Relaxed structures: Y2Pt2In3

Films of Y2Pt2In3 were cut with (001), (100) or (110) faces. Each has the bulk's composition, and bare surfaces. Indices refer to the conventional cell of the ordered crystal (C2/m). The in-plane lattice was held at the bulk's, and all atoms relaxed.

Y2Pt2In3 (C2/m), relaxed in r2SCAN+SOC:
{"group": "C2/m", "cell": {"a": 10.428, "b": 4.361, "c": 7.365, "beta": 112.55}, "sites": [["In", "2a", 0, 0, 0], ["In", "4i", 0.1233, 0, 0.4429], ["Pt", "4i", 0.1529, 0.5, 0.2055], ["Y", "4i", 0.1489, 0.5, 0.7944]]}

The (001) surface of Y2Pt2In3 (C2/m), 13.6 Å film, relaxed in r2SCAN:
14
Lattice="5.6474 0.0351 0 -1.7092 4.0128 0 0 0 25.7857" pbc="T T F"
In 0.957 2.778 6.478
Pt 0.965 0.411 7.972
Y 3.935 1.676 8.066
In 1.307 2.927 9.473
Y 0.255 0.109 10.794
Pt 3.193 1.36 10.925
In 1.413 2.972 12.474
In 4.439 1.891 13.312
Pt 2.658 3.503 14.86
Y 1.658 0.706 14.992
In 4.545 1.936 16.313
Y 1.916 3.187 17.719
Pt 0.949 0.404 17.814
In -0.753 2.05 19.308

The (001) surface of Y2Pt2In3 (C2/m), 13.6 Å film, relaxed in PBEsol:
14
Lattice="5.5572 -0.0001 0 -1.7069 4.0073 0 0 0 25.7857" pbc="T T F"
In 0.94 2.768 6.514
Pt 0.937 0.399 8.003
Y 3.846 1.638 8.104
In 1.242 2.896 9.491
Y 0.24 0.102 10.815
Pt 3.111 1.325 10.933
In 1.37 2.951 12.48
In 4.358 1.856 13.306
Pt 2.617 3.482 14.852
Y 1.638 0.697 14.971
In 4.486 1.911 16.294
Y 1.882 3.169 17.681
Pt 0.941 0.401 17.782
In -0.769 2.039 19.272

The (001) surface of Y2Pt2In3 (C2/m), 13.6 Å film, relaxed in r2SCAN+SOC:
14
Lattice="5.6483 0.0375 0 -1.7077 4.0093 0 0 0 25.7857" pbc="T T F"
In 0.963 2.779 6.492
Pt 0.983 0.419 7.986
Y 3.945 1.68 8.073
In 1.309 2.926 9.48
Y 0.248 0.106 10.803
Pt 3.18 1.355 10.933
In 1.412 2.97 12.478
In 4.442 1.892 13.308
Pt 2.674 3.507 14.853
Y 1.666 0.71 14.983
In 4.545 1.936 16.305
Y 1.909 3.182 17.713
Pt 0.932 0.397 17.8
In -0.757 2.046 19.294

The (100) surface of Y2Pt2In3 (C2/m), 9.5 Å film, relaxed in r2SCAN:
14
Lattice="4.3616 0 0 0 7.3832 0 0 0 20.6343" pbc="T T F"
In 2.181 2.492 6.322
Pt 0 4.086 6.745
Y 0 0.159 6.758
In 2.181 5.389 7.74
In 2.181 0.872 9.087
Y 0 3.363 9.371
Pt 0 6.396 9.389
Pt 2.181 2.589 11.245
Y 2.181 5.622 11.263
In 0 0.73 11.547
In 0 3.596 12.894
Y 2.181 1.443 13.876
Pt 2.181 4.899 13.889
In 0 6.493 14.312

The (100) surface of Y2Pt2In3 (C2/m), 9.5 Å film, relaxed in PBEsol:
14
Lattice="4.3557 0 0 0 7.3098 0 0 0 20.6343" pbc="T T F"
In 2.178 2.465 6.374
Y 0 0.139 6.796
Pt 0 4.075 6.777
In 2.178 5.319 7.805
In 2.178 0.869 9.088
Y 0 3.314 9.383
Pt 0 6.328 9.388
Pt 2.178 2.568 11.246
Y 2.178 5.581 11.251
In 0 0.717 11.547
In 0 3.577 12.83
Y 2.178 1.447 13.838
Pt 2.178 4.821 13.857
In 0 6.431 14.26

The (100) surface of Y2Pt2In3 (C2/m), 9.5 Å film, relaxed in r2SCAN+SOC:
14
Lattice="4.3579 0 0 0 7.3701 0 0 0 20.6343" pbc="T T F"
In 2.179 2.512 6.317
Y 0 0.174 6.743
Pt 0 4.109 6.75
In 2.179 5.393 7.751
In 2.179 0.878 9.082
Y 0 3.356 9.377
Pt 0 6.395 9.379
Pt 2.179 2.574 11.255
Y 2.179 5.613 11.257
In 0 0.721 11.552
In 0 3.577 12.883
Y 2.179 1.425 13.891
Pt 2.179 4.86 13.884
In 0 6.457 14.317

The (110) surface of Y2Pt2In3 (C2/m), 11.9 Å film, relaxed in r2SCAN:
21
Lattice="7.3832 -0.0441 0 -1.9586 5.2969 0 0 0 23.6986" pbc="T T F"
Y 5.269 0.26 6.67
Pt 0.733 0.407 6.83
In 2.543 2.373 6.969
In 5.385 3.299 7.734
In 0.807 4.494 8.383
Pt 4.552 1.135 9.234
Y 0.173 1.237 9.317
Pt -1.067 3.86 10.442
Y 3.341 3.785 10.479
In 2.666 0.503 11.357
In 5.447 1.572 11.849
In 0.844 2.685 12.342
Y 5.593 4.657 13.22
Pt 2.618 4.625 13.256
Y 3.337 1.952 14.382
Pt 6.341 2.01 14.464
In 0.744 3.992 15.316
In 3.55 5.143 15.965
In 0.967 0.816 16.73
Pt 2.777 2.781 16.869
Y 5.624 2.884 17.028

The (110) surface of Y2Pt2In3 (C2/m), 11.9 Å film, relaxed in PBEsol:
21
Lattice="7.3098 0.0001 0 -1.9079 5.2194 0 0 0 23.6986" pbc="T T F"
Y 5.206 0.295 6.711
Pt 0.709 0.465 6.851
In 2.569 2.361 7.089
In 5.404 3.292 7.702
In 0.821 4.462 8.396
Y 0.173 1.241 9.338
Pt 4.499 1.188 9.254
Pt -1.034 3.802 10.437
Y 3.331 3.771 10.47
In 2.636 0.511 11.361
In 5.402 1.585 11.849
In 0.858 2.659 12.338
Y 5.565 4.619 13.229
Pt 2.62 4.587 13.262
Y 3.321 1.929 14.361
Pt 6.305 1.982 14.445
In 0.765 3.927 15.303
In 3.492 5.097 15.997
In 0.925 0.809 16.61
Pt 2.785 2.705 16.848
Y 5.598 2.875 16.988

The (110) surface of Y2Pt2In3 (C2/m), 11.9 Å film, relaxed in r2SCAN+SOC:
21
Lattice="7.3702 -0.0487 0 -1.9585 5.2979 0 0 0 23.6986" pbc="T T F"
Y 5.267 0.254 6.672
Pt 0.746 0.395 6.832
In 2.538 2.37 6.973
In 5.376 3.292 7.741
In 0.808 4.49 8.388
Pt 4.542 1.136 9.236
Y 0.176 1.229 9.317
Pt -1.06 3.852 10.448
Y 3.333 3.783 10.478
In 2.661 0.502 11.355
In 5.436 1.569 11.849
In 0.84 2.685 12.344
Y 5.58 4.652 13.221
Pt 2.604 4.632 13.25
Y 3.326 1.958 14.382
Pt 6.329 2.002 14.463
In 0.735 3.995 15.31
In 3.537 5.143 15.957
In 0.964 0.816 16.725
Pt 2.755 2.791 16.867
Y 5.605 2.884 17.026
